Crystal record: SrCa5SeTe5 (Cm)

This crystal was built from Sr6SeTe5 (C2/m) by replacing 83.3% of the Sr by Ca in an ordered pattern.

Structure relaxed by HSE06 in the program VASP. Also run on that structure: TASK (VASP). Relaxed separately: r2SCAN (VASP) and the machine-learned potential PET-MAD-S 1.6+D3(BJ).

Computing times, on virtual CPUs of a shared Intel Xeon server
Method | k-points | One run
HSE06 (VASP) | 2×2×2 | 4.6 min on 6 CPUs
r2SCAN (VASP) | 4×4×3 | 5.3 min on 2 CPUs
TASK (VASP) | 4×4×3 | 25 min on 2 CPUs
revPBE0 (VASP) | 2×2×2 | 2.6 min on 8 CPUs
PET-MAD-S 1.6+D3(BJ) | n/a | under 1 s on 1 CPU
One run is the wall time to compute the 12-atom cell from scratch, at fixed geometry with those k-points, plus any analysis of its bands, orbitals and charges, which differs between methods. Semilocal runs correct the energies, forces and stresses of HSE06 (VASP) for a coarse k-mesh, and a single run's time leaves them out.

Spin-orbit coupling is left out of the properties listed below, though the crystal holds Te. TASK is a meta-GGA for band gaps, whose exchange depends strongly on the kinetic energy density, with LDA correlation. The HSE06 k-mesh is coarse, which can put its gap about 0.05 eV off.

Monoclinic, Cm (No. 8), with a = 7.793 Å, b = 13.514 Å, c = 7.789 Å, β = 109.4°
Se 2a (0.505, 0, 0.496)
Ca 2a (0.740, 0, 0.256), 4b (0.258, 0.1596, 0.255), 4b (0.243, 0.3384, 0.744)
Sr 2a (0.259, 0, 0.745)
Te 2a (0.994, 0, 0.004), 4b (0.006, 0.3276, 0.005), 4b (0.495, 0.3299, 0.496)

Sr has 1 Se at 3.15 and 5 Te at 3.26 to 3.33 Å; Ca has 1 Se at 3.02 to 3.09 and 5 Te at 3.15 to 3.25 Å.

Property | Method and value
Band gap (eV) | HSE06 gives 2.38, r2SCAN gives 2.00, TASK gives 2.85
Formation energy (eV/atom) | HSE06 gives −1.901, r2SCAN gives −1.989, PET-MAD-S 1.6+D3(BJ) gives −2.038
Volume per atom (Å³) | HSE06 gives 32.24, r2SCAN gives 32.34, PET-MAD-S 1.6+D3(BJ) gives 31.54
Bulk modulus (GPa) | PET-MAD-S 1.6+D3(BJ) gives 42
Harmonic-mean hole mass (m_e) | r2SCAN gives 0.37

In HSE06 the gap is indirect; the valence edge is mainly Te p; the conduction edge is mainly Ca d.

At 0 K, PET-MAD-S 1.6+D3(BJ) finds no imaginary vibration at the zone centre. Its HSE06 energy of mixing from Sr6SeTe5 and Ca6SeTe5 in the C2/m structure is +5 meV/atom.